Relaxed structures: PtPd5GeSi2

One point defect at a time was put into PtPd5GeSi2: Si vacancy (next to 8 Pd and 1 Pt); Ge-on-Pd antisite (site 5 of 5). The perfect cell has 27 atoms. Its lattice was held, and the atoms relaxed.

PtPd5GeSi2 (P1), relaxed in r2SCAN:
27
Lattice="6.5067 3.5553 -0.0009 3.2541 -3.5553 -5.6489 -3.2526 3.5553 -5.648" pbc="T T T"
Pt 0.848 -0.001 -9.81
Si 3.247 0 -9.413
Pd 5.029 1.777 -9.159
Pd 2.106 -1.779 -7.916
Pd 2.106 1.777 -7.916
Ge 0.006 0.007 -7.527
Ge 6.512 0.007 -7.528
Pd 4.118 -0.001 -7.104
Pd 4.118 3.554 -7.104
Pd 1.572 -0.001 -5.667
Pd 8.079 -0.001 -5.668
Pd 1.572 3.554 -5.667
Si 3.271 -1.779 -5.617
Pd 5.839 -1.778 -5.571
Pd -0.668 1.777 -5.57
Si 3.271 1.776 -5.617
Pd 5.839 1.777 -5.571
Si 3.271 5.332 -5.617
Pt 4.101 -0.001 -4.162
Pt 4.101 3.555 -4.162
Si 6.499 0 -3.765
Si 6.499 3.555 -3.765
Pd 1.775 -1.779 -3.51
Pd 1.775 1.777 -3.51
Pd 5.359 1.777 -2.268
Ge 3.258 0.007 -1.879
Pd 0.864 -0.001 -1.456

PtPd5GeSi2 (P1), relaxed in PBEsol:
27
Lattice="6.4945 3.5062 0.0003 3.247 -3.5062 -5.6363 -3.2475 3.5062 -5.6365" pbc="T T T"
Pt 0.85 0 -9.791
Si 3.245 0 -9.392
Pd 5.056 1.753 -9.124
Pd 2.082 -1.754 -7.893
Pd 2.082 1.753 -7.893
Ge 0 0.003 -7.51
Ge 6.495 0.003 -7.509
Ge 0 3.509 -7.51
Pd 4.103 0 -7.098
Pd 4.103 3.506 -7.098
Si 3.257 -1.754 -5.616
Pd 5.822 -1.753 -5.564
Pd 1.56 0 -5.648
Pd 8.054 0 -5.648
Pd -0.672 1.753 -5.564
Si 3.257 1.752 -5.616
Pd 5.822 1.753 -5.564
Pd 1.56 3.506 -5.648
Si 3.257 5.259 -5.616
Pt 4.098 0 -4.155
Pt 4.098 3.506 -4.155
Si 6.492 0 -3.756
Si 6.492 3.506 -3.756
Pd 1.809 -1.754 -3.488
Pd 1.809 1.753 -3.488
Pd 5.329 1.753 -2.256
Pd 0.856 0 -1.461

A neutral Si vacancy (next to 8 Pd and 1 Pt) in PtPd5GeSi2 (P1), 27-atom cell, relaxed in r2SCAN:
26
Lattice="6.5067 3.5553 -0.0009 3.2541 -3.5553 -5.6489 -3.2526 3.5553 -5.648" pbc="T T T"
Pt 0.884 0.061 -9.89
Si 3.245 3.374 -9.415
Pd 5.197 1.836 -9.082
Pd 2.041 -1.779 -7.904
Pd 1.989 1.821 -7.833
Ge 0.059 0.02 -7.595
Ge 6.419 0.029 -7.55
Ge 0.039 3.582 -7.452
Pd 4.028 0.053 -7.135
Pd 4.151 3.514 -7.094
Si 3.242 -1.775 -5.666
Pd 5.812 -1.74 -5.69
Pd 8.057 -0.057 -5.715
Pd 1.55 0 -5.66
Pd -0.655 1.781 -5.616
Si 3.249 1.775 -5.582
Pd 1.6 3.613 -5.578
Si 3.316 5.339 -5.605
Pd 5.842 1.736 -5.482
Pt 4.114 3.553 -4.155
Pt 4.076 -0.058 -4.144
Si -0.002 0.106 -3.764
Pd 1.681 -1.82 -3.547
Pd 1.886 1.753 -3.441
Pd 5.422 1.734 -2.33
Pd 0.861 -0.009 -1.478

A neutral Si vacancy (next to 8 Pd and 1 Pt) in PtPd5GeSi2 (P1), 27-atom cell, relaxed in PBEsol:
26
Lattice="6.4945 3.5062 0.0003 3.247 -3.5062 -5.6363 -3.2475 3.5062 -5.6365" pbc="T T T"
Pt 0.902 0.079 -9.862
Si 3.243 3.312 -9.395
Pd 5.217 1.817 -9.053
Pd 2.032 -1.749 -7.909
Pd 1.974 1.803 -7.808
Ge 0.046 0.041 -7.573
Ge 6.411 0.036 -7.526
Ge 0.033 3.536 -7.437
Pd 4.015 0.064 -7.141
Pd 4.14 3.464 -7.073
Si 3.231 -1.75 -5.683
Pd 5.795 -1.708 -5.685
Pd 8.047 -0.059 -5.702
Pd 1.538 -0.012 -5.65
Si 3.222 1.748 -5.579
Pd -0.65 1.762 -5.575
Pd 1.579 3.576 -5.552
Si 3.313 5.266 -5.591
Pd 5.831 1.701 -5.464
Pt 4.06 -0.064 -4.138
Pt 4.103 3.49 -4.144
Si 0.001 0.091 -3.757
Pd 1.705 -1.805 -3.527
Pd 1.879 1.732 -3.428
Pd 5.401 1.7 -2.328
Pd 0.859 -0.02 -1.48

A neutral Ge-on-Pd antisite (site 5 of 5) in PtPd5GeSi2 (P1), 27-atom cell, relaxed in r2SCAN:
27
Lattice="6.5067 3.5553 -0.0009 3.2541 -3.5553 -5.6489 -3.2526 3.5553 -5.648" pbc="T T T"
Pt 0.873 0.068 -9.858
Si 3.263 3.616 -9.322
Pd 5.054 1.76 -9.116
Pd 2.024 -1.736 -7.881
Pd 2.173 1.755 -7.939
Ge 6.511 0.157 -7.598
Ge 0.049 3.372 -7.593
Ge 0.009 0.043 -7.548
Pd 4.125 -0.065 -7.064
Pd 4.129 3.568 -7.08
Ge 5.771 -1.818 -5.69
Si 3.04 -1.787 -5.622
Pd 7.995 -0.074 -5.644
Pd 1.546 0.096 -5.646
Pd -0.685 1.81 -5.591
Si 3.332 1.772 -5.594
Pd 5.869 1.803 -5.578
Pd 1.573 3.524 -5.64
Si 3.262 5.344 -5.616
Pt 4.17 -0.088 -4.229
Pt 4.141 3.576 -4.185
Si -0.005 0.057 -3.753
Si 0.046 3.427 -3.704
Pd 1.76 -1.749 -3.511
Pd 1.922 1.764 -3.438
Pd 5.324 1.759 -2.269
Pd 0.829 0.046 -1.457

A neutral Ge-on-Pd antisite (site 5 of 5) in PtPd5GeSi2 (P1), 27-atom cell, relaxed in PBEsol:
27
Lattice="6.4945 3.5062 0.0003 3.247 -3.5062 -5.6363 -3.2475 3.5062 -5.6365" pbc="T T T"
Pt 0.859 0.064 -9.836
Si 3.258 3.59 -9.3
Pd 5.041 1.731 -9.102
Pd 2.185 1.718 -7.944
Pd 1.991 -1.704 -7.848
Ge 6.494 0.155 -7.585
Ge 0.051 3.308 -7.576
Ge -0.001 0.057 -7.531
Pd 4.122 -0.082 -7.052
Pd 4.114 3.532 -7.074
Ge 5.788 -1.811 -5.652
Si 3.027 -1.757 -5.617
Pd 7.962 -0.063 -5.628
Pd 1.528 0.122 -5.628
Si 3.338 1.744 -5.604
Pd -0.707 1.799 -5.588
Pd 5.856 1.783 -5.571
Pd 1.569 3.437 -5.623
Si 3.222 5.273 -5.616
Pt 4.173 -0.091 -4.225
Pt 4.14 3.536 -4.183
Si -0.001 0.079 -3.743
Si 0.058 3.334 -3.694
Pd 1.78 -1.712 -3.499
Pd 2.005 1.729 -3.392
Pd 5.259 1.735 -2.239
Pd 0.815 0.049 -1.464
